Relaxed structures: In5AlAs6

One point defect at a time was put into In5AlAs6: As-on-Al antisite; In-on-Al antisite. The perfect cell has 48 atoms. Its lattice was held, and the atoms relaxed.

In5AlAs6 (P-1), relaxed in r2SCAN:
{"group": "P-1", "cell": {"a": 3.956, "b": 7.98, "c": 8.896, "alpha": 76.92, "beta": 77.15, "gamma": 90.0}, "sites": [["Al", "1d", 0.5, 0, 0], ["As", "2i", 0.0034, 0.2251, 0.0002], ["As", "2i", 0.334, 0.416, 0.3314], ["As", "2i", 0.3398, 0.9217, 0.3204], ["In", "1e", 0.5, 0.5, 0], ["In", "2i", 0.1652, 0.3315, 0.6694], ["In", "2i", 0.1687, 0.8347, 0.6627]]}

In5AlAs6 (P-1), relaxed in PBEsol:
{"group": "P-1", "cell": {"a": 3.934, "b": 7.948, "c": 8.854, "alpha": 76.94, "beta": 77.16, "gamma": 90.0}, "sites": [["Al", "1d", 0.5, 0, 0], ["As", "2i", 0.0042, 0.7743, 0.9998], ["As", "2i", 0.3338, 0.4153, 0.3327], ["As", "2i", 0.3413, 0.9228, 0.3182], ["In", "1e", 0.5, 0.5, 0], ["In", "2i", 0.1655, 0.3319, 0.6692], ["In", "2i", 0.1692, 0.8347, 0.6613]]}

In5AlAs6 (P-1), relaxed in r2SCAN+rVV10:
{"group": "P-1", "cell": {"a": 3.939, "b": 7.944, "c": 8.859, "alpha": 103.07, "beta": 102.85, "gamma": 90.0}, "sites": [["Al", "1d", 0.5, 0, 0], ["As", "2i", 0.0026, 0.774, 0.0003], ["As", "2i", 0.3346, 0.4162, 0.6684], ["As", "2i", 0.3397, 0.9218, 0.6796], ["In", "1e", 0.5, 0.5, 0], ["In", "2i", 0.1654, 0.3315, 0.3307], ["In", "2i", 0.1688, 0.8345, 0.3376]]}

A neutral As-on-Al antisite in In5AlAs6 (P-1), 48-atom cell, relaxed in r2SCAN:
{"group": "P-1", "cell": {"a": 10.509, "b": 10.522, "c": 11.238, "alpha": 74.31, "beta": 74.84, "gamma": 64.6}, "sites": [["Al", "1c", 0, 0.5, 0], ["Al", "2i", 0.2498, 0.2501, 0.2502], ["As", "1f", 0.5, 0, 0.5], ["As", "2i", 0.012, 0.4871, 0.2398], ["As", "2i", 0.0838, 0.0845, 0.833], ["As", "2i", 0.0882, 0.0911, 0.3303], ["As", "2i", 0.1625, 0.6596, 0.9193], ["As", "2i", 0.1661, 0.6675, 0.4171], ["As", "2i", 0.2351, 0.2643, 0.0117], ["As", "2i", 0.2574, 0.2428, 0.4885], ["As", "2i", 0.3361, 0.8347, 0.082], ["As", "2i", 0.3371, 0.8395, 0.5813], ["As", "2i", 0.4089, 0.4096, 0.1686], ["As", "2i", 0.4146, 0.4185, 0.6681], ["As", "2i", 0.4873, 0.0124, 0.2568], ["In", "1d", 0.5, 0, 0], ["In", "1g", 0, 0.5, 0.5], ["In", "2i", 0.0817, 0.0809, 0.5842], ["In", "2i", 0.0838, 0.0853, 0.0831], ["In", "2i", 0.1655, 0.6664, 0.6676], ["In", "2i", 0.1658, 0.6653, 0.1664], ["In", "2i", 0.2504, 0.2497, 0.7503], ["In", "2i", 0.3318, 0.8309, 0.8338], ["In", "2i", 0.3343, 0.8349, 0.3335], ["In", "2i", 0.4163, 0.4141, 0.4166], ["In", "2i", 0.4188, 0.4191, 0.916]]}

A neutral As-on-Al antisite in In5AlAs6 (P-1), 48-atom cell, relaxed in PBEsol:
{"group": "P-1", "cell": {"a": 10.457, "b": 10.476, "c": 11.184, "alpha": 74.26, "beta": 74.87, "gamma": 64.59}, "sites": [["Al", "1c", 0, 0.5, 0], ["Al", "2i", 0.2502, 0.2496, 0.2502], ["As", "1f", 0.5, 0, 0.5], ["As", "2i", 0.0116, 0.4872, 0.239], ["As", "2i", 0.0834, 0.0842, 0.833], ["As", "2i", 0.0889, 0.0927, 0.3298], ["As", "2i", 0.1609, 0.6584, 0.92], ["As", "2i", 0.1663, 0.6678, 0.417], ["As", "2i", 0.2365, 0.2631, 0.0116], ["As", "2i", 0.2576, 0.2426, 0.4887], ["As", "2i", 0.3355, 0.8343, 0.0818], ["As", "2i", 0.3382, 0.8401, 0.581], ["As", "2i", 0.4084, 0.4084, 0.1688], ["As", "2i", 0.415, 0.4193, 0.6681], ["As", "2i", 0.4877, 0.0119, 0.2576], ["In", "1d", 0.5, 0, 0], ["In", "1g", 0, 0.5, 0.5], ["In", "2i", 0.0813, 0.0803, 0.5845], ["In", "2i", 0.0837, 0.0848, 0.0831], ["In", "2i", 0.1661, 0.6654, 0.1666], ["In", "2i", 0.1669, 0.6676, 0.6669], ["In", "2i", 0.2504, 0.2498, 0.7502], ["In", "2i", 0.3309, 0.8306, 0.834], ["In", "2i", 0.3342, 0.8346, 0.3331], ["In", "2i", 0.4159, 0.4143, 0.4171], ["In", "2i", 0.4197, 0.4199, 0.9154]]}

A neutral As-on-Al antisite in In5AlAs6 (P-1), 48-atom cell, relaxed in r2SCAN+rVV10:
{"group": "P-1", "cell": {"a": 10.465, "b": 10.477, "c": 11.189, "alpha": 74.32, "beta": 74.83, "gamma": 64.59}, "sites": [["Al", "1c", 0, 0.5, 0], ["Al", "2i", 0.2498, 0.2502, 0.2501], ["As", "1f", 0.5, 0, 0.5], ["As", "2i", 0.0113, 0.488, 0.2401], ["As", "2i", 0.0838, 0.0845, 0.8331], ["As", "2i", 0.0883, 0.0911, 0.3303], ["As", "2i", 0.1624, 0.6596, 0.9192], ["As", "2i", 0.166, 0.6674, 0.4171], ["As", "2i", 0.2361, 0.2635, 0.0112], ["As", "2i", 0.2573, 0.2428, 0.4888], ["As", "2i", 0.3359, 0.8347, 0.0822], ["As", "2i", 0.3372, 0.8395, 0.5812], ["As", "2i", 0.409, 0.4096, 0.1686], ["As", "2i", 0.4149, 0.4185, 0.6679], ["As", "2i", 0.488, 0.0119, 0.2567], ["In", "1d", 0.5, 0, 0], ["In", "1g", 0, 0.5, 0.5], ["In", "2i", 0.0817, 0.0807, 0.5843], ["In", "2i", 0.0837, 0.0851, 0.0832], ["In", "2i", 0.1659, 0.6666, 0.6673], ["In", "2i", 0.166, 0.6654, 0.1664], ["In", "2i", 0.2505, 0.2497, 0.7501], ["In", "2i", 0.3316, 0.8308, 0.8339], ["In", "2i", 0.3343, 0.8349, 0.3335], ["In", "2i", 0.4163, 0.4142, 0.4167], ["In", "2i", 0.419, 0.4192, 0.9157]]}

A neutral In-on-Al antisite in In5AlAs6 (P-1), 48-atom cell, relaxed in r2SCAN:
{"group": "P-1", "cell": {"a": 10.509, "b": 10.522, "c": 11.238, "alpha": 74.31, "beta": 74.84, "gamma": 64.6}, "sites": [["Al", "1c", 0, 0.5, 0], ["Al", "2i", 0.2494, 0.2515, 0.2486], ["As", "2i", 0.0117, 0.4888, 0.2354], ["As", "2i", 0.0861, 0.0834, 0.8322], ["As", "2i", 0.0902, 0.0911, 0.3302], ["As", "2i", 0.1608, 0.6582, 0.9208], ["As", "2i", 0.1666, 0.668, 0.4159], ["As", "2i", 0.2375, 0.2631, 0.0115], ["As", "2i", 0.2482, 0.251, 0.4866], ["As", "2i", 0.3308, 0.8316, 0.5856], ["As", "2i", 0.3328, 0.8324, 0.0822], ["As", "2i", 0.4108, 0.4094, 0.1693], ["As", "2i", 0.4149, 0.4137, 0.6685], ["As", "2i", 0.4863, 0.014, 0.2484], ["In", "1d", 0.5, 0, 0], ["In", "1f", 0.5, 0, 0.5], ["In", "1g", 0, 0.5, 0.5], ["In", "2i", 0.0806, 0.0804, 0.5844], ["In", "2i", 0.0841, 0.0854, 0.0832], ["In", "2i", 0.1653, 0.6651, 0.6674], ["In", "2i", 0.166, 0.6657, 0.167], ["In", "2i", 0.2486, 0.2504, 0.7519], ["In", "2i", 0.3316, 0.8304, 0.8344], ["In", "2i", 0.334, 0.8353, 0.3328], ["In", "2i", 0.416, 0.4158, 0.4167], ["In", "2i", 0.4189, 0.4187, 0.916]]}

A neutral In-on-Al antisite in In5AlAs6 (P-1), 48-atom cell, relaxed in PBEsol:
{"group": "P-1", "cell": {"a": 10.457, "b": 10.476, "c": 11.184, "alpha": 74.26, "beta": 74.87, "gamma": 64.59}, "sites": [["Al", "1c", 0, 0.5, 0], ["Al", "2i", 0.2494, 0.2517, 0.2486], ["As", "2i", 0.0128, 0.4884, 0.2361], ["As", "2i", 0.0852, 0.0826, 0.8324], ["As", "2i", 0.0909, 0.0925, 0.3297], ["As", "2i", 0.1603, 0.6571, 0.921], ["As", "2i", 0.1665, 0.6682, 0.4163], ["As", "2i", 0.2374, 0.2632, 0.0103], ["As", "2i", 0.2485, 0.2504, 0.488], ["As", "2i", 0.331, 0.8319, 0.5849], ["As", "2i", 0.333, 0.8321, 0.0825], ["As", "2i", 0.41, 0.4084, 0.1693], ["As", "2i", 0.4155, 0.4145, 0.6682], ["As", "2i", 0.4862, 0.0152, 0.2479], ["In", "1d", 0.5, 0, 0], ["In", "1f", 0.5, 0, 0.5], ["In", "1g", 0, 0.5, 0.5], ["In", "2i", 0.0798, 0.0797, 0.5848], ["In", "2i", 0.0841, 0.0853, 0.0829], ["In", "2i", 0.1657, 0.6647, 0.6673], ["In", "2i", 0.1659, 0.6662, 0.1672], ["In", "2i", 0.249, 0.2498, 0.7511], ["In", "2i", 0.3306, 0.8297, 0.8347], ["In", "2i", 0.3343, 0.8355, 0.3325], ["In", "2i", 0.4159, 0.4161, 0.4167], ["In", "2i", 0.4197, 0.4192, 0.9153]]}

A neutral In-on-Al antisite in In5AlAs6 (P-1), 48-atom cell, relaxed in r2SCAN+rVV10:
{"group": "P-1", "cell": {"a": 10.465, "b": 10.477, "c": 11.189, "alpha": 74.32, "beta": 74.83, "gamma": 64.59}, "sites": [["Al", "1c", 0, 0.5, 0], ["Al", "2i", 0.2495, 0.2515, 0.2486], ["As", "2i", 0.0112, 0.4894, 0.2361], ["As", "2i", 0.0858, 0.0833, 0.8323], ["As", "2i", 0.0903, 0.0912, 0.3302], ["As", "2i", 0.1609, 0.6583, 0.9207], ["As", "2i", 0.1666, 0.6679, 0.416], ["As", "2i", 0.2381, 0.2625, 0.0112], ["As", "2i", 0.2484, 0.2508, 0.4871], ["As", "2i", 0.3308, 0.8316, 0.5856], ["As", "2i", 0.3327, 0.8324, 0.0823], ["As", "2i", 0.4108, 0.4095, 0.1693], ["As", "2i", 0.4151, 0.4138, 0.6684], ["As", "2i", 0.4872, 0.0134, 0.2485], ["In", "1d", 0.5, 0, 0], ["In", "1f", 0.5, 0, 0.5], ["In", "1g", 0, 0.5, 0.5], ["In", "2i", 0.0804, 0.0803, 0.5845], ["In", "2i", 0.084, 0.0853, 0.0832], ["In", "2i", 0.1654, 0.665, 0.6673], ["In", "2i", 0.166, 0.6658, 0.167], ["In", "2i", 0.2488, 0.2501, 0.7516], ["In", "2i", 0.3314, 0.8303, 0.8345], ["In", "2i", 0.334, 0.8353, 0.3329], ["In", "2i", 0.4161, 0.4159, 0.4166], ["In", "2i", 0.4191, 0.4188, 0.9159]]}
